Relaxed structures: RuCuAl2

Films of RuCuAl2 with (110) faces were cut to different thicknesses. Each has the bulk's composition, and bare surfaces. The in-plane lattice was held at the bulk's, and all atoms relaxed.

The (110) surface of RuCuAl2 (P4/mmm), 4.3 Å film, relaxed in PBEsol (VASP):
8
Lattice="5.6573 0 0 0 4.2989 0 0 0 15.1488" pbc="T T F"
Cu 2.829 0 6.418
Ru 0 0 6.508
Al 1.373 2.149 6.523
Al 4.285 2.149 6.523
Al 1.373 0 8.626
Al 4.285 0 8.626
Ru 0 2.149 8.641
Cu 2.829 2.149 8.73
